FePtGe2 (P21)

The starting structure is that of CoGe (P2_13), with Co replaced by equal parts of Fe and Pt in one ordered arrangement.

Structure relaxed by PBE in the program VASP. Relaxed separately: the machine-learned potential PET-OMat-S.

Computing times, on virtual CPUs of a shared server
Method | k-points | One run
PBE (VASP) | 6×6×5 | 2.1 min on 6 CPUs
r2SCAN (VASP) | 6×6×5 | 3.5 min on 4 CPUs
HSE03 (VASP) | 3×3×3 | 38 min on 6 CPUs
PET-OMat-S | n/a | under 1 s on 1 CPU
One run is the wall time to compute the 8-atom cell from scratch, at fixed geometry with those k-points, plus any analysis of its bands, orbitals and charges, which differs between methods.

Bulk FePtGe2 was computed with one antiparallel order, which can lower its symmetry. At its relaxed geometry under PBE, the parallel order ends about 80 meV per magnetic atom higher, and no other order was tried.

Monoclinic, P21 (No. 4), with a = 4.790 Å, b = 4.710 Å, c = 5.319 Å, β = 91.2°
Fe 2a (0.866, 0.142, 0.379)
Ge 2a (0.391, 0.334, 0.344), 2a (0.104, 0.157, 0.791)
Pt 2a (0.367, 0.866, 0.118)

Method | Formation energy (eV/atom) | Volume per atom (Å³) | Bulk modulus (GPa)
PBE | −0.142 | 15.00 | n/a
PET-OMat-S | −0.149 | 14.80 | 117

It has no band gap in PBE.

At 0 K, PET-OMat-S finds no imaginary vibration in a supercell of 64 atoms.